Computed properties of HfZrAl6 (I4mm)

The starting structure is that of ZrAl3 (I4/mmm), with half of the Zr replaced by Hf in one ordered arrangement.

Method
Structure relaxed by PBEsol in the program VASP. Relaxed separately: the machine-learned potential PET-OMAD-S.

Computing times, on virtual CPUs of a shared server
Method | k-points | One run
PBEsol (VASP) | 9×9×9 | 2.5 min on 1 CPU
SCAN (VASP) | 9×9×9 | 8.4 min on 1 CPU
PET-OMAD-S | n/a | under 1 s on 1 CPU
One run is the wall time to compute the 8-atom cell from scratch, at fixed geometry with those k-points, plus any analysis of its bands, orbitals and charges, which differs between methods.

The density of states is a broadened average over interpolated bands, and can be 20% or more from the value at the Fermi level itself. The k-mesh alone can make changes of about 3% in the density of states, so its trend here is hardly resolved.

Structure
data_HfZrAl6
_symmetry_space_group_name_H-M 'I4mm'
_symmetry_Int_Tables_number 107
_cell_length_a 3.977
_cell_length_b 3.977
_cell_length_c 17.116
_cell_angle_alpha 90
_cell_angle_beta 90
_cell_angle_gamma 90
loop_
_atom_site_label
_atom_site_fract_x
_atom_site_fract_y
_atom_site_fract_z
Al1 0 0.5 0.0007
Al2 0 0.5 0.2492
Al3 0 0 0.625
Al4 0 0 0.375
Zr1 0 0 0.8809
Hf1 0 0 0.1194

Properties
Formation energy (eV/atom): PBEsol gives −0.459, PET-OMAD-S gives −0.445
Bulk modulus (GPa): PBEsol gives 110, PET-OMAD-S gives 99
Density of states within 0.4 eV of E_F (states/eV per atom): PBEsol gives 0.27
Shear modulus (GPa): PBEsol gives 87, PET-OMAD-S gives 72

Stability
At 0 K, PBEsol finds no imaginary vibration at the zone centre.